Relaxed structures: Ni2Cu

Biaxial strain was applied to Ni2Cu in the (0001) plane. Positive strain is tensile. Indices refer to the conventional cell of the ordered crystal (P-3m1). On the cubic axes of the simpler crystal in which Ni and Cu aren't told apart, (0001) is of the type {111}. The atoms and the rest of the lattice relaxed, so that the only stress is the imposed one.

Ni2Cu (P-3m1), spin-polarized, relaxed in LDA (GPAW):
{"group": "P-3m1", "cell": {"a": 2.437, "c": 6.004}, "sites": [["Cu", "1a", 0, 0, 0], ["Ni", "2d", "1/3", "2/3", 0.3371]]}

Ni2Cu (P-3m1), spin-polarized, relaxed in r2SCAN-L (VASP):
{"group": "P-3m1", "cell": {"a": 2.49, "c": 6.142}, "sites": [["Cu", "1a", 0, 0, 0], ["Ni", "2d", "1/3", "2/3", 0.3372]]}

Ni2Cu (P-3m1), spin-polarized, relaxed in revTPSS (VASP):
{"group": "P-3m1", "cell": {"a": 2.46, "c": 6.064}, "sites": [["Cu", "1a", 0, 0, 0], ["Ni", "2d", "1/3", "2/3", 0.3369]]}

Ni2Cu (P-3m1), spin-polarized, relaxed in AM05 (SIESTA):
{"group": "P-3m1", "cell": {"a": 2.464, "c": 6.043}, "sites": [["Cu", "1a", 0, 0, 0], ["Ni", "2d", "1/3", "2/3", 0.3371]]}

Ni2Cu (P-3m1), -1.5% biaxial strain in the (0001) plane, spin-polarized, relaxed in PBEsol (VASP) (doubtful: differences from other cells or methods may come from unequal k-meshes, smearings or other settings):
{"group": "P-3m1", "cell": {"a": 2.428, "c": 6.131}, "sites": [["Cu", "1a", 0, 0, 0], ["Ni", "2d", "1/3", "2/3", 0.337]]}

Ni2Cu (P-3m1), -1.5% biaxial strain in the (0001) plane, spin-polarized, relaxed in revTPSS (VASP):
{"group": "P-3m1", "cell": {"a": 2.423, "c": 6.117}, "sites": [["Cu", "1a", 0, 0, 0], ["Ni", "2d", "1/3", "2/3", 0.3367]]}

Ni2Cu (P-3m1), -0.75% biaxial strain in the (0001) plane, spin-polarized, relaxed in PBEsol (VASP):
{"group": "P-3m1", "cell": {"a": 2.447, "c": 6.102}, "sites": [["Cu", "1a", 0, 0, 0], ["Ni", "2d", "1/3", "2/3", 0.337]]}

Ni2Cu (P-3m1), +0.75% biaxial strain in the (0001) plane, spin-polarized, relaxed in PBEsol (VASP):
{"group": "P-3m1", "cell": {"a": 2.484, "c": 6.044}, "sites": [["Cu", "1a", 0, 0, 0], ["Ni", "2d", "1/3", "2/3", 0.3372]]}

Ni2Cu (P-3m1), +0.75% biaxial strain in the (0001) plane, spin-polarized, relaxed in revTPSS (VASP):
{"group": "P-3m1", "cell": {"a": 2.478, "c": 6.036}, "sites": [["Cu", "1a", 0, 0, 0], ["Ni", "2d", "1/3", "2/3", 0.3369]]}

Ni2Cu (P-3m1), +1.5% biaxial strain in the (0001) plane, spin-polarized, relaxed in PBEsol (VASP):
{"group": "P-3m1", "cell": {"a": 2.502, "c": 6.015}, "sites": [["Cu", "1a", 0, 0, 0], ["Ni", "2d", "1/3", "2/3", 0.3372]]}

Ni2Cu (P-3m1), +1.5% biaxial strain in the (0001) plane, spin-polarized, relaxed in LDA (GPAW) (doubtful: differences from other cells or methods may come from unequal k-meshes, smearings or other settings):
{"group": "P-3m1", "cell": {"a": 2.474, "c": 5.943}, "sites": [["Cu", "1a", 0, 0, 0], ["Ni", "2d", "1/3", "2/3", 0.3372]]}

Ni2Cu (P-3m1), +1.5% biaxial strain in the (0001) plane, spin-polarized, relaxed in r2SCAN-L (VASP):
{"group": "P-3m1", "cell": {"a": 2.527, "c": 6.086}, "sites": [["Cu", "1a", 0, 0, 0], ["Ni", "2d", "1/3", "2/3", 0.3376]]}

Ni2Cu (P-3m1), +1.5% biaxial strain in the (0001) plane, spin-polarized, relaxed in revTPSS (VASP):
{"group": "P-3m1", "cell": {"a": 2.497, "c": 6.009}, "sites": [["Cu", "1a", 0, 0, 0], ["Ni", "2d", "1/3", "2/3", 0.3371]]}

Ni2Cu (P-3m1), +1.5% biaxial strain in the (0001) plane, spin-polarized, relaxed in AM05 (SIESTA):
{"group": "P-3m1", "cell": {"a": 2.501, "c": 5.989}, "sites": [["Cu", "1a", 0, 0, 0], ["Ni", "2d", "1/3", "2/3", 0.3375]]}

Ni2Cu (P-3m1), +1.5% biaxial strain in the (0001) plane, other dimensions held, spin-polarized, relaxed in PBEsol (VASP):
{"group": "P-3m1", "cell": {"a": 2.502, "c": 6.073}, "sites": [["Cu", "1a", 0, 0, 0], ["Ni", "2d", "1/3", "2/3", 0.3374]]}

Ni2Cu (P-3m1), +1.5% biaxial strain in the (0001) plane, other dimensions held, spin-polarized, relaxed in revTPSS (VASP):
{"group": "P-3m1", "cell": {"a": 2.497, "c": 6.064}, "sites": [["Cu", "1a", 0, 0, 0], ["Ni", "2d", "1/3", "2/3", 0.3372]]}
